Relaxed structures from a DFT study of Al on Y's site in Y2O3 (Ia-3)

They can include metastable forms and reference structures, such as a clean host or a free molecule. Learned potentials proposed many of the starting structures, and made any amorphous part.

A periodic cell (AlO96Y63, charge -1, atomic moments summing to 0.5 μB), relaxed in r2SCAN:
160
Lattice="-10.6087 -10.6087 0 -10.6087 0 -10.6087 0 -10.6087 -10.6087" pbc="T T T"
O -11.939 -11.877 -20.364
O -14.852 -14.397 -19.849
O -17.297 -16.958 -19.724
Y -13.585 -15.891 -18.576
Y -12.851 -10.638 -18.635
Y -10.588 -7.979 -18.261
Y -15.908 -13.255 -18.226
O -17.294 -14.859 -17.403
O -14.537 -11.641 -17.43
O -9.216 -9.488 -17.398
O -16.959 -19.729 -17.285
O -14.871 -17.403 -17.295
O -11.713 -12.121 -17.345
O -19.716 -17.27 -16.956
O -14.426 -14.534 -16.962
O -12.094 -9.242 -17.028
Y -10.545 -10.667 -15.989
Y -13.259 -18.225 -15.912
Y -15.913 -15.913 -15.918
Y -18.568 -13.594 -15.899
Y -13.265 -12.915 -15.929
Y -7.948 -8.288 -15.908
O -17.396 -17.284 -14.855
O -12.117 -14.549 -14.864
O -14.416 -9.232 -14.875
O -14.376 -19.838 -14.83
O -9.108 -11.993 -14.812
O -11.666 -17.446 -14.505
O -16.956 -14.414 -14.534
O -14.876 -12.1 -14.537
O -11.981 -11.658 -14.451
O -9.558 -9.126 -14.541
O -11.649 -6.801 -14.545
O -14.536 -16.952 -14.423
O -19.843 -14.853 -14.405
O -9.243 -14.868 -14.427
O -6.662 -9.554 -14.402
Y -15.889 -18.565 -13.588
Y -10.612 -13.263 -13.608
Y -18.222 -15.903 -13.254
Y -12.916 -15.932 -13.258
Y -13.599 -10.613 -13.272
Y -8.298 -10.602 -13.261
Y -12.918 -5.305 -13.264
Y -2.948 -10.633 -13.216
Y -15.93 -13.252 -12.909
Y -5.307 -13.266 -12.928
Y -10.604 -7.958 -12.925
Y -10.637 -18.629 -12.842
O -9.238 -17.003 -12.11
O -14.542 -14.87 -12.105
O -17.33 -11.634 -12.106
O -6.679 -11.644 -12.095
O -11.985 -9.568 -12.106
O -9.23 -6.343 -12.096
O -11.655 -14.435 -11.987
O -9.572 -12.104 -11.973
O -14.868 -9.122 -11.988
O -4.2 -9.111 -11.972
O -6.341 -6.794 -11.979
O -11.648 -3.825 -11.995
O -11.888 -20.362 -11.941
O -20.348 -11.957 -11.94
O -17.427 -14.508 -11.652
O -6.802 -14.536 -11.654
O -14.433 -11.986 -11.653
O -12.097 -6.683 -11.651
O -12.103 -17.331 -11.635
O -3.826 -11.991 -11.64
O -9.115 -9.224 -11.644
Al -10.605 -21.19 -10.602
Y -7.986 -18.263 -10.586
Y -10.601 -15.916 -10.615
Y -13.264 -13.606 -10.614
Y -7.952 -12.91 -10.611
Y -18.64 -12.826 -10.641
Y -15.935 -10.602 -10.593
Y -10.607 -10.605 -10.611
Y -5.295 -10.607 -10.612
Y -2.583 -8.368 -10.574
Y -13.263 -8.3 -10.611
Y -7.956 -7.602 -10.606
Y -10.616 -5.279 -10.593
Y -5.31 -5.292 -10.601
Y -13.201 -2.951 -10.611
O -9.117 -14.527 -9.573
O -12.1 -11.988 -9.572
O -17.399 -9.233 -9.565
O -6.782 -9.224 -9.568
O -14.415 -6.677 -9.567
O -3.79 -6.696 -9.568
O -9.107 -3.868 -9.582
O -9.337 -0.766 -9.375
O -0.856 -9.252 -9.329
O -9.565 -17.378 -9.232
O -14.864 -14.413 -9.234
O -17.014 -12.107 -9.23
O -6.345 -12.091 -9.231
O -11.645 -9.111 -9.233
O -9.567 -6.78 -9.23
O -11.983 -14.87 -9.123
O -9.226 -11.643 -9.112
O -14.531 -9.57 -9.118
O -3.889 -9.569 -9.112
O -6.678 -6.348 -9.112
O -11.968 -4.202 -9.106
Y -10.605 -13.259 -8.307
Y -15.927 -7.968 -8.299
Y -5.287 -7.952 -8.305
Y -10.495 -2.51 -8.318
Y -8.298 -15.906 -7.956
Y -12.906 -10.607 -7.959
Y -7.604 -10.601 -7.955
Y -8.318 -5.286 -7.958
Y -2.995 -5.304 -7.959
Y -18.313 -10.666 -7.927
Y -10.603 -7.955 -7.609
Y -5.315 -2.637 -7.612
O -14.507 -11.648 -6.802
O -9.225 -9.572 -6.785
O -11.99 -6.362 -6.801
O -1.37 -6.353 -6.813
O -6.694 -4.254 -6.811
O -9.565 -14.405 -6.68
O -11.634 -12.098 -6.687
O -6.344 -9.108 -6.679
O -4.257 -6.793 -6.685
O -9.63 -3.904 -6.705
O -3.815 -3.921 -6.353
O -6.804 -11.98 -6.347
O -12.09 -9.235 -6.348
O -9.109 -6.706 -6.346
O -6.696 -1.372 -6.3
Y -8.023 -2.942 -5.396
Y -10.607 -15.908 -5.306
Y -13.257 -12.913 -5.307
Y -15.886 -10.595 -5.298
Y -10.602 -10.611 -5.301
Y -5.305 -10.607 -5.304
Y -7.955 -8.308 -5.286
Y -2.639 -7.628 -5.326
Y -10.611 -5.326 -5.295
Y -5.317 -5.286 -5.302
O -6.797 -6.681 -4.261
O -1.493 -3.92 -4.258
O -9.107 -11.976 -4.22
O -9.577 -9.11 -3.888
O -6.362 -3.803 -3.937
O -4.231 -1.491 -3.909
O -11.981 -11.646 -3.831
O -6.699 -9.565 -3.79
O -3.923 -6.353 -3.821
Y -10.623 -13.226 -2.966
Y -5.306 -7.956 -2.993
Y -7.624 -5.3 -2.664
Y -8.376 -10.577 -2.587
O -3.917 -4.254 -1.495
O -6.362 -6.811 -1.372
O -9.27 -9.307 -0.877
Y -5.3 -5.302 -0.003

A periodic cell (AlO96Y63, charge +3, atomic moments summing to 0.9 μB), relaxed in r2SCAN:
160
Lattice="-10.6087 -10.6087 0 -10.6087 0 -10.6087 0 -10.6087 -10.6087" pbc="T T T"
Y -15.9 -15.895 -21.208
Al -10.793 -10.729 -20.611
O -12.043 -11.921 -20.167
O -14.859 -14.392 -19.833
O -17.301 -16.939 -19.714
Y -13.617 -15.907 -18.55
Y -12.979 -10.633 -18.471
Y -15.942 -13.274 -18.206
Y -10.59 -7.966 -18.216
O -17.319 -14.866 -17.38
O -14.563 -11.67 -17.381
O -9.26 -9.607 -17.421
O -16.998 -19.733 -17.313
O -14.88 -17.411 -17.286
O -11.678 -12.123 -17.288
O -19.741 -17.317 -16.961
O -12.123 -9.234 -16.987
O -14.446 -14.543 -16.944
Y -13.27 -18.222 -15.919
Y -15.929 -15.926 -15.904
Y -10.62 -15.905 -15.912
Y -18.578 -13.607 -15.881
Y -13.287 -12.947 -15.876
Y -10.628 -10.624 -15.884
Y -5.342 -10.607 -15.938
Y -7.969 -8.311 -15.893
Y -10.611 -5.338 -15.928
O -14.439 -19.857 -14.891
O -17.418 -17.311 -14.858
O -12.119 -14.551 -14.855
O -9.135 -11.99 -14.862
O -14.427 -9.229 -14.866
O -11.649 -17.407 -14.535
O -16.986 -14.441 -14.516
O -14.906 -12.107 -14.519
O -9.583 -9.121 -14.534
O -11.665 -6.794 -14.532
O -14.541 -16.972 -14.42
O -19.878 -14.879 -14.408
O -9.237 -14.878 -14.413
O -12.01 -11.667 -14.407
O -6.684 -9.572 -14.419
Y -15.905 -18.573 -13.603
Y -10.618 -13.274 -13.587
Y -18.238 -15.941 -13.255
Y -12.933 -15.926 -13.257
Y -3.069 -10.676 -13.339
Y -13.624 -10.612 -13.253
Y -8.307 -10.613 -13.251
Y -12.927 -5.321 -13.253
Y -10.542 -18.47 -12.956
Y -15.942 -13.281 -12.916
Y -5.319 -13.266 -12.905
Y -10.618 -7.962 -12.912
O -11.841 -20.328 -12.172
O -9.217 -16.948 -12.093
O -14.554 -14.873 -12.114
O -17.484 -11.707 -12.065
O -6.67 -11.636 -12.09
O -12.009 -9.555 -12.098
O -9.24 -6.35 -12.084
O -11.677 -14.448 -11.977
O -9.568 -12.108 -11.981
O -14.897 -9.118 -11.981
O -4.118 -9.108 -11.992
O -6.346 -6.828 -11.984
O -11.567 -3.714 -11.967
O -12.08 -17.382 -11.668
O -3.802 -11.984 -11.657
O -17.413 -14.563 -11.617
O -6.784 -14.525 -11.644
O -14.5 -11.987 -11.643
O -9.126 -9.231 -11.649
O -12.109 -6.65 -11.64
Y -7.932 -18.171 -10.555
Y -10.621 -15.9 -10.59
Y -13.286 -13.6 -10.606
Y -7.96 -12.91 -10.6
Y -15.929 -10.573 -10.611
Y -10.618 -10.609 -10.609
Y -5.298 -10.611 -10.599
Y -13.268 -8.291 -10.605
Y -7.958 -7.626 -10.601
Y -10.601 -5.315 -10.599
Y -5.287 -5.343 -10.616
Y -13.262 -2.973 -10.61
Y -18.43 -12.989 -10.485
Y -2.64 -8.309 -10.55
O -9.125 -14.536 -9.561
O -12.119 -11.986 -9.57
O -17.422 -9.213 -9.563
O -6.773 -9.232 -9.568
O -14.427 -6.674 -9.553
O -3.77 -6.713 -9.568
O -9.118 -3.891 -9.531
O -9.348 -0.937 -9.396
O -0.893 -9.28 -9.301
O -9.585 -17.403 -9.218
O -14.897 -14.433 -9.232
O -16.987 -12.103 -9.202
O -6.337 -12.089 -9.221
O -11.669 -9.107 -9.229
O -9.563 -6.781 -9.226
O -12.002 -14.866 -9.117
O -9.235 -11.649 -9.114
O -14.56 -9.569 -9.126
O -3.887 -9.559 -9.098
O -6.67 -6.351 -9.107
O -11.99 -4.226 -9.104
Y -10.616 -13.252 -8.302
Y -5.307 -7.956 -8.286
Y -15.908 -7.946 -8.292
Y -10.632 -2.71 -8.268
Y -18.243 -10.56 -7.957
Y -12.926 -10.602 -7.969
Y -7.619 -10.607 -7.958
Y -2.996 -5.302 -7.95
Y -8.319 -15.895 -7.94
Y -8.288 -5.319 -7.939
Y -10.621 -7.949 -7.618
Y -5.309 -2.669 -7.595
O -14.553 -11.651 -6.81
O -9.236 -9.56 -6.795
O -1.377 -6.37 -6.813
O -11.997 -6.341 -6.798
O -6.688 -4.258 -6.784
O -9.581 -14.414 -6.66
O -11.649 -12.086 -6.683
O -6.344 -9.115 -6.683
O -4.265 -6.79 -6.677
O -9.569 -3.805 -6.679
O -9.122 -6.671 -6.351
O -3.815 -3.925 -6.353
O -6.837 -1.367 -6.379
O -6.839 -11.98 -6.315
O -12.1 -9.23 -6.34
Y -13.291 -12.902 -5.358
Y -10.623 -10.583 -5.318
Y -5.312 -10.61 -5.3
Y -7.946 -8.261 -5.346
Y -2.663 -7.613 -5.305
Y -5.307 -5.297 -5.299
Y -7.965 -2.99 -5.29
O -6.791 -6.674 -4.254
O -1.511 -3.921 -4.273
O -9.147 -11.995 -4.072
O -12.032 -11.651 -3.85
O -9.55 -9.077 -3.95
O -6.349 -3.802 -3.918
O -4.291 -1.499 -3.944
O -6.679 -9.542 -3.807
O -3.918 -6.333 -3.798
Y -10.736 -13.32 -3.112
Y -5.292 -7.926 -2.987
Y -8.249 -10.49 -2.727
Y -7.601 -5.287 -2.65
O -3.889 -4.242 -1.469
O -6.342 -6.784 -1.361
O -10.783 -10.659 -1.243
O -9.053 -9.184 -1.082

A periodic cell (AlO48Y31, charge +3, atomic moments summing to 0.9 μB), relaxed in r2SCAN:
80
Lattice="0 0 -10.6087 0 10.6087 0 10.6087 0 0" pbc="T T T"
Y 7.985 2.291 -10.562
Y 0.028 5.297 -10.585
Y 2.681 2.991 -10.538
Y 2.832 8.224 -10.485
Al 0 0.01 -10.12
O 3.844 1.365 -9.585
O 6.859 3.89 -9.566
O 1.523 6.703 -9.554
O 9.293 9.343 -9.626
O 1.334 9.674 -9.404
O 9.755 1.357 -9.335
O 1.06 3.827 -9.216
O 6.373 6.804 -9.24
O 4.285 9.111 -9.197
O 6.737 1.03 -9.124
O 3.945 4.245 -9.118
O 9.256 6.391 -9.12
Y 5.337 2.648 -8.286
Y 0.027 7.944 -8.317
Y 2.997 0.026 -7.968
Y 7.641 5.309 -7.953
Y 2.336 5.3 -7.925
Y 8.32 10.574 -7.935
Y 0.046 2.641 -7.615
Y 5.315 7.915 -7.589
O 1.382 0.994 -6.796
O 9.258 4.237 -6.82
O 3.927 6.341 -6.76
O 6.692 9.545 -6.82
O 4.255 1.471 -6.711
O 6.37 3.8 -6.686
O 1.061 6.814 -6.671
O 9.602 9.108 -6.698
O 9.143 1.363 -6.384
O 1.506 3.901 -6.351
O 6.804 6.658 -6.352
O 3.762 9.232 -6.351
Y 7.944 8.278 -5.354
Y 10.605 0.003 -5.285
Y 2.684 2.316 -5.319
Y 7.974 2.979 -5.319
Y 0.02 5.28 -5.329
Y 5.319 5.283 -5.298
Y 2.663 7.605 -5.256
Y 5.296 10.593 -5.346
O 6.792 1.35 -4.295
O 9.118 6.667 -4.265
O 3.841 3.893 -4.249
O 6.304 9.075 -3.954
O 1.485 9.219 -4.028
O 1.089 1.508 -3.893
O 9.599 3.794 -3.92
O 4.257 6.757 -3.901
O 9.18 9.545 -3.872
O 3.951 1.027 -3.786
O 6.721 4.248 -3.805
O 1.358 6.324 -3.784
Y 10.49 7.887 -3.096
Y 5.356 2.657 -2.988
Y 2.373 0.097 -2.669
Y 7.521 10.515 -2.75
Y 3.016 5.263 -2.649
Y 8.309 5.269 -2.646
Y 0.059 2.714 -2.331
Y 5.297 7.904 -2.306
O 9.315 0.902 -1.629
O 1.417 4.192 -1.466
O 6.744 6.353 -1.482
O 6.477 1.475 -1.386
O 4.279 3.757 -1.355
O 9.658 6.85 -1.359
O 3.792 9.509 -1.443
O 10.228 10.449 -1.342
O 6.758 9.219 -1.056
O 9.161 3.859 -1.047
O 3.85 6.641 -1.016
O 1.341 1.161 -0.811
Y 5.338 0.012 0.001
Y 5.367 5.269 -0.007
Y 7.99 7.661 -0.004

A periodic cell (AlO48Y31, charge +2), relaxed in HSE06:
80
Lattice="0 0 -10.6087 0 10.6087 0 10.6087 0 0" pbc="T T T"
Y 8.002 2.269 -10.568
Y 0.03 5.29 -10.589
Y 5.366 5.278 -10.604
Y 2.808 8.239 -10.487
Al 10.387 10.416 -10.091
O 3.865 1.38 -9.551
O 6.877 3.879 -9.564
O 1.518 6.705 -9.533
O 9.15 9.246 -9.508
O 1.247 9.641 -9.425
O 9.725 1.276 -9.332
O 1.061 3.815 -9.221
O 6.369 6.798 -9.223
O 4.259 9.111 -9.197
O 6.73 1.027 -9.125
O 3.99 4.278 -9.086
O 9.244 6.371 -9.109
Y 5.338 2.654 -8.293
Y 0.004 7.895 -8.277
Y 2.998 0.039 -7.968
Y 2.34 5.29 -7.936
Y 7.632 5.293 -7.942
Y 8.272 10.576 -7.879
Y 0.041 2.627 -7.633
Y 5.297 7.914 -7.578
O 1.382 1 -6.825
O 9.259 4.231 -6.813
O 6.669 9.531 -6.784
O 4.254 1.464 -6.713
O 6.373 3.801 -6.673
O 3.921 6.347 -6.749
O 1.058 6.788 -6.664
O 9.572 9.093 -6.686
O 9.137 1.366 -6.385
O 1.499 3.892 -6.372
O 6.792 6.661 -6.351
O 3.765 9.238 -6.351
Y 2.678 2.316 -5.328
Y 7.985 2.985 -5.306
Y 0.027 5.265 -5.304
Y 5.319 5.287 -5.291
Y 2.645 7.612 -5.256
Y 7.933 8.275 -5.324
Y 0.006 10.601 -5.294
Y 5.29 10.597 -5.315
O 6.807 1.351 -4.271
O 3.835 3.907 -4.256
O 9.121 6.669 -4.25
O 1.45 9.213 -4.073
O 1.068 1.511 -3.993
O 9.598 3.801 -3.92
O 4.261 6.784 -3.901
O 6.321 9.099 -3.921
O 9.17 9.537 -3.898
O 3.956 1.049 -3.821
O 6.722 4.242 -3.802
O 1.363 6.349 -3.797
Y 10.479 7.92 -3.08
Y 5.341 2.66 -2.995
Y 2.362 0.141 -2.679
Y 7.577 10.531 -2.707
Y 8.333 5.247 -2.641
Y 3.026 5.295 -2.65
Y 0.156 2.688 -2.305
Y 5.298 7.928 -2.29
O 9.424 0.848 -1.599
O 1.413 4.338 -1.461
O 6.739 6.349 -1.486
O 6.475 1.48 -1.378
O 4.324 3.823 -1.377
O 9.639 6.83 -1.357
O 3.785 9.507 -1.442
O 10.26 10.27 -1.289
O 1.723 1.548 -1.216
O 9.178 3.83 -1.049
O 3.854 6.668 -1.005
O 6.751 9.221 -1.039
Y 5.316 0.028 -0.004
Y 2.705 3.018 0.001
Y 7.963 7.62 -0.007

A periodic cell (AlO48Y31), relaxed in HSE06:
80
Lattice="0 0 -10.6087 0 10.6087 0 10.6087 0 0" pbc="T T T"
Al 0.011 0.01 -10.598
Y 5.311 0.005 -10.603
Y 8.028 2.234 -10.578
Y 2.628 2.974 -10.568
Y 0.005 5.311 -10.603
Y 5.31 5.309 -10.603
O 9.272 9.324 -9.746
O 3.859 1.395 -9.56
O 6.831 3.919 -9.558
O 1.493 6.739 -9.572
O 9.765 1.345 -9.314
O 1.294 9.764 -9.264
O 1.048 3.859 -9.214
O 6.367 6.823 -9.237
O 4.207 9.136 -9.229
O 6.738 1.037 -9.116
O 3.93 4.265 -9.103
O 9.24 6.41 -9.124
Y 0.028 8.027 -8.375
Y 5.334 2.665 -8.299
Y 2.974 0.041 -7.98
Y 7.628 5.327 -7.958
Y 8.386 10.589 -8.016
Y 2.309 5.334 -7.945
Y 0.04 2.63 -7.634
Y 5.295 7.973 -7.616
O 1.395 1.049 -6.751
O 9.248 4.252 -6.812
O 3.926 6.366 -6.781
O 6.702 9.572 -6.818
O 4.264 1.507 -6.678
O 6.366 3.829 -6.682
O 1.05 6.831 -6.691
O 9.585 9.129 -6.725
O 9.136 1.38 -6.4
O 6.791 6.695 -6.354
O 3.796 9.249 -6.357
O 1.506 3.93 -6.344
Y 0.006 0.006 -5.297
Y 5.309 0.006 -5.299
Y 2.663 2.309 -5.274
Y 7.972 2.993 -5.314
Y 0.006 5.31 -5.3
Y 5.31 5.311 -5.299
Y 2.65 7.628 -5.283
Y 7.958 8.311 -5.322
O 9.116 6.689 -4.253
O 6.823 1.372 -4.241
O 3.83 3.926 -4.243
O 1.485 9.24 -4.199
O 1.036 1.493 -3.869
O 9.57 3.791 -3.906
O 4.254 6.791 -3.914
O 6.356 9.116 -3.92
O 3.919 1.05 -3.778
O 6.694 4.255 -3.818
O 1.372 6.368 -3.786
O 9.225 9.572 -3.846
Y 5.325 2.649 -2.98
Y 10.581 7.992 -2.963
Y 8.31 5.288 -2.652
Y 2.233 0.029 -2.583
Y 2.991 5.294 -2.638
Y 7.647 10.581 -2.617
Y 5.287 7.957 -2.299
Y 10.589 2.594 -2.222
O 1.38 4.209 -1.472
O 6.689 6.356 -1.493
O 3.884 9.585 -1.481
O 6.411 1.485 -1.368
O 4.252 3.797 -1.359
O 9.571 6.764 -1.384
O 9.323 0.863 -1.337
O 0.863 9.272 -1.286
O 9.127 3.884 -1.024
O 3.791 6.702 -1.039
O 6.763 9.225 -1.038
O 1.345 1.294 -0.845
Y 7.992 7.647 -0.027
Y 2.593 8.387 -0.022

A periodic cell (AlO48Y31, charge -1, net moment 1 μB), relaxed in HSE06:
80
Lattice="0 0 -10.6087 0 10.6087 0 10.6087 0 0" pbc="T T T"
Al 0.005 0.033 -10.599
Y 5.297 0.007 -10.598
Y 8.022 2.238 -10.581
Y 2.628 2.965 -10.578
Y 0.001 5.322 -10.596
Y 5.305 5.315 -10.604
O 9.277 9.333 -9.747
O 3.844 1.383 -9.563
O 6.824 3.916 -9.566
O 1.496 6.747 -9.585
O 1.278 9.84 -9.363
O 9.757 1.357 -9.331
O 1.047 3.857 -9.225
O 6.375 6.821 -9.24
O 4.211 9.128 -9.225
O 6.73 1.038 -9.119
O 3.925 4.256 -9.112
O 9.247 6.399 -9.122
Y 5.313 2.648 -8.302
Y 0.115 8.097 -8.321
Y 2.294 5.331 -7.952
Y 7.633 5.323 -7.967
Y 8.379 10.585 -8.021
Y 2.916 10.558 -7.922
Y 0.033 2.627 -7.641
Y 5.3 7.976 -7.61
O 1.403 1.116 -6.769
O 9.236 4.236 -6.81
O 3.914 6.363 -6.8
O 6.714 9.578 -6.823
O 4.265 1.492 -6.674
O 6.356 3.82 -6.686
O 0.985 6.711 -6.7
O 9.515 9.101 -6.74
O 9.14 1.366 -6.418
O 6.787 6.688 -6.359
O 1.507 3.921 -6.345
O 3.921 9.24 -6.299
Y 2.584 7.679 -5.387
Y 0.076 10.537 -5.38
Y 5.333 0.013 -5.297
Y 2.665 2.31 -5.279
Y 7.974 2.98 -5.321
Y 0.003 5.288 -5.296
Y 5.298 5.322 -5.302
Y 7.958 8.304 -5.32
O 9.104 6.674 -4.251
O 6.845 1.378 -4.225
O 3.828 3.933 -4.247
O 1.506 9.23 -4.161
O 1.047 1.482 -3.889
O 9.555 3.771 -3.902
O 4.251 6.805 -3.933
O 6.376 9.12 -3.909
O 9.243 9.56 -3.863
O 3.932 1.058 -3.774
O 6.688 4.258 -3.822
O 1.368 6.366 -3.805
Y 5.327 2.651 -2.98
Y 10.591 7.99 -2.97
Y 2.991 5.314 -2.658
Y 8.304 5.285 -2.654
Y 2.233 0.029 -2.588
Y 7.665 10.575 -2.62
Y 5.287 7.956 -2.31
Y 10.593 2.589 -2.239
O 1.379 4.216 -1.489
O 6.688 6.352 -1.495
O 3.892 9.586 -1.483
O 6.415 1.487 -1.37
O 4.256 3.802 -1.365
O 9.57 6.762 -1.387
O 9.329 0.858 -1.338
O 0.876 9.255 -1.319
O 9.125 3.88 -1.03
O 3.789 6.708 -1.048
O 6.77 9.224 -1.033
O 1.341 1.308 -0.874
Y 8.014 7.649 -0.012
Y 2.587 8.398 -0.026

A periodic cell (AlO48Y31, charge -2), relaxed in HSE06:
80
Lattice="0 0 -10.6087 0 10.6087 0 10.6087 0 0" pbc="T T T"
Y 7.934 7.599 -10.604
Y 5.355 10.59 -10.601
Y 2.584 2.964 -10.438
Al 0.729 0.73 -9.88
O 4.008 1.421 -9.624
O 6.817 3.915 -9.585
O 1.483 6.77 -9.546
O 9.691 1.346 -9.355
O 8.868 9.058 -9.353
O 1.254 9.691 -9.263
O 0.985 4.008 -9.189
O 6.304 6.776 -9.234
O 4.222 9.169 -9.205
O 6.769 1.062 -9.125
O 3.912 4.266 -9.088
O 9.229 6.316 -9.138
Y 10.542 8.019 -8.361
Y 5.363 2.659 -8.327
Y 2.963 0.171 -8.025
Y 7.623 5.301 -7.971
Y 8.321 10.582 -7.971
Y 2.282 5.363 -7.95
Y 0.171 2.584 -7.645
Y 5.282 7.986 -7.615
O 9.233 4.265 -6.809
O 3.923 6.366 -6.783
O 6.675 9.575 -6.791
O 4.265 1.521 -6.697
O 6.365 3.826 -6.686
O 1.024 6.817 -6.694
O 1.42 0.985 -6.601
O 9.589 9.127 -6.638
O 9.169 1.404 -6.386
O 6.783 6.69 -6.361
O 1.521 3.912 -6.343
O 3.799 9.233 -6.344
Y 10.59 0.007 -5.253
Y 7.985 2.994 -5.327
Y 5.304 5.304 -5.304
Y 10.595 5.296 -5.336
Y 2.638 7.623 -5.309
Y 7.951 8.301 -5.312
Y 5.272 10.595 -5.313
Y 2.659 2.282 -5.246
O 6.775 1.375 -4.304
O 9.09 6.653 -4.293
O 1.471 9.229 -4.293
O 3.826 3.923 -4.243
O 6.315 9.09 -3.956
O 9.575 3.818 -3.934
O 4.247 6.784 -3.92
O 3.915 1.024 -3.792
O 1.062 1.483 -3.839
O 6.689 4.248 -3.825
O 1.375 6.304 -3.834
O 9.201 9.529 -3.805
Y 5.3 2.638 -2.986
Y 0.004 7.934 -3.011
Y 7.598 0.005 -2.675
Y 8.3 5.297 -2.658
Y 2.994 5.282 -2.624
Y 2.248 10.542 -2.59
Y 10.582 2.638 -2.288
Y 5.297 7.951 -2.308
O 9.058 1.256 -1.74
O 1.256 8.868 -1.551
O 6.653 6.316 -1.519
O 3.97 9.59 -1.482
O 6.316 1.471 -1.38
O 4.265 3.8 -1.376
O 1.403 4.223 -1.44
O 9.529 6.804 -1.408
O 6.804 9.201 -1.08
O 9.126 3.971 -1.019
O 3.818 6.675 -1.034
O 1.346 1.254 -0.918
Y 8.018 2.248 -0.067
Y 5.296 5.272 -0.014
Y 0.007 5.356 -0.019
Y 2.637 8.321 -0.027

A periodic cell (AlO48Y31, charge +4), relaxed in HSE06:
80
Lattice="0 0 -10.6087 0 10.6087 0 10.6087 0 0" pbc="T T T"
Y 0.025 5.294 -10.596
Y 7.979 2.32 -10.549
Y 2.754 3.091 -10.502
Y 2.84 8.222 -10.471
Al 10.47 10.492 -9.891
O 3.806 1.379 -9.622
O 6.857 3.898 -9.561
O 9.207 9.298 -9.576
O 1.514 6.704 -9.546
O 9.724 1.34 -9.279
O 1.297 9.65 -9.342
O 1.072 3.828 -9.219
O 6.378 6.804 -9.24
O 4.28 9.126 -9.195
O 6.72 1.048 -9.115
O 3.957 4.268 -9.12
O 9.251 6.369 -9.137
Y 5.342 2.658 -8.283
Y -0.001 7.879 -8.275
Y 3.009 0.035 -7.947
Y 2.334 5.309 -7.92
Y 7.635 5.309 -7.948
Y 8.25 10.586 -7.867
Y 0.053 2.645 -7.601
Y 5.316 7.917 -7.587
O 1.385 1 -6.789
O 9.252 4.225 -6.832
O 3.931 6.344 -6.767
O 6.677 9.535 -6.789
O 4.258 1.473 -6.723
O 6.364 3.805 -6.694
O 1.063 6.795 -6.673
O 9.575 9.108 -6.688
O 9.136 1.359 -6.371
O 1.508 3.904 -6.361
O 6.801 6.666 -6.351
O 3.776 9.232 -6.345
Y 0.011 5.273 -5.357
Y 2.695 2.333 -5.333
Y 7.955 2.982 -5.334
Y 5.323 5.286 -5.301
Y 2.681 7.583 -5.276
Y 7.931 8.274 -5.328
Y 5.31 10.598 -5.342
Y 10.596 10.605 -5.3
O 6.807 1.349 -4.28
O 9.113 6.653 -4.283
O 3.853 3.895 -4.244
O 1.486 9.184 -4.078
O 9.57 3.821 -3.961
O 1.109 1.502 -3.907
O 4.261 6.761 -3.902
O 6.323 9.1 -3.93
O 3.973 1.04 -3.825
O 6.715 4.243 -3.816
O 1.368 6.284 -3.812
O 9.215 9.528 -3.823
Y 10.504 7.822 -3.135
Y 5.372 2.661 -2.992
Y 2.43 0.032 -2.817
Y 3.035 5.265 -2.659
Y 8.283 5.277 -2.663
Y 7.55 10.519 -2.732
Y 0.037 2.8 -2.434
Y 5.292 7.919 -2.307
O 9.425 0.925 -1.577
O 1.44 4.135 -1.472
O 6.735 6.364 -1.493
O 6.518 1.482 -1.379
O 4.308 3.784 -1.354
O 9.66 6.846 -1.377
O 3.765 9.523 -1.445
O 10.529 0.124 -1.194
O 9.159 3.871 -1.081
O 6.751 9.222 -1.055
O 1.086 0.967 -1.048
O 3.849 6.654 -1.012
Y 5.341 0.023 -0.001
Y 5.386 5.292 -0.011
Y 7.966 7.629 -0.019

A periodic cell (AlO48Y31, charge +1, net moment 1 μB), relaxed in HSE06:
80
Lattice="0 0 -10.6087 0 10.6087 0 10.6087 0 0" pbc="T T T"
Y 5.304 0.004 -10.604
Y 2.634 2.976 -10.576
Y 5.3 5.298 -10.603
Y 10.606 5.321 -10.597
O 9.301 9.521 -9.741
O 3.859 1.394 -9.561
O 6.833 3.917 -9.567
O 1.497 6.726 -9.566
O 9.8 1.133 -9.374
O 1.337 9.736 -9.289
O 0.999 3.814 -9.211
O 6.356 6.815 -9.241
O 4.228 9.127 -9.232
O 6.749 1.045 -9.109
O 3.913 4.259 -9.107
O 9.235 6.513 -9.119
Y 5.332 2.665 -8.3
Y 0.07 8.049 -8.341
Y 2.99 0.032 -7.979
Y 7.629 5.335 -7.96
Y 2.304 5.332 -7.948
Y 8.302 10.597 -7.894
Y 0.068 2.654 -7.566
Y 5.283 7.955 -7.607
O 1.395 1.041 -6.752
O 9.256 4.265 -6.815
O 3.91 6.355 -6.779
O 6.684 9.56 -6.797
O 4.268 1.5 -6.676
O 6.366 3.84 -6.691
O 1.045 6.839 -6.693
O 9.566 9.13 -6.719
O 9.128 1.397 -6.409
O 6.786 6.692 -6.356
O 3.794 9.242 -6.353
O 1.486 3.917 -6.348
Y 2.673 2.303 -5.27
Y 7.955 3.014 -5.309
Y 5.306 5.311 -5.298
Y 10.607 5.323 -5.289
Y 2.653 7.624 -5.278
Y 7.95 8.293 -5.304
Y 0.013 10.605 -5.285
Y 5.299 10.606 -5.284
O 6.821 1.376 -4.253
O 3.826 3.922 -4.248
O 9.116 6.687 -4.238
O 1.487 9.241 -4.193
O 1.04 1.493 -3.878
O 9.569 3.799 -3.908
O 4.255 6.791 -3.911
O 6.359 9.111 -3.912
O 3.921 1.046 -3.781
O 6.693 4.262 -3.811
O 1.369 6.364 -3.786
O 9.228 9.559 -3.846
Y 5.321 2.655 -2.988
Y 10.581 7.98 -2.966
Y 2.254 0.032 -2.602
Y 2.994 5.291 -2.637
Y 8.312 5.281 -2.644
Y 7.651 10.588 -2.638
Y 5.282 7.959 -2.301
Y 10.588 2.609 -2.239
O 1.373 4.222 -1.459
O 6.701 6.368 -1.472
O 3.888 9.58 -1.485
O 9.336 0.889 -1.379
O 6.412 1.491 -1.371
O 4.251 3.79 -1.36
O 9.556 6.778 -1.371
O 0.858 9.288 -1.287
O 9.122 3.881 -1.006
O 3.797 6.694 -1.04
O 6.775 9.234 -1.036
O 1.354 1.289 -0.855
Al 0.109 0.006 -0.107
Y 7.987 2.22 -0.01
Y 7.932 7.628 -0.049
Y 2.627 8.365 -0.016
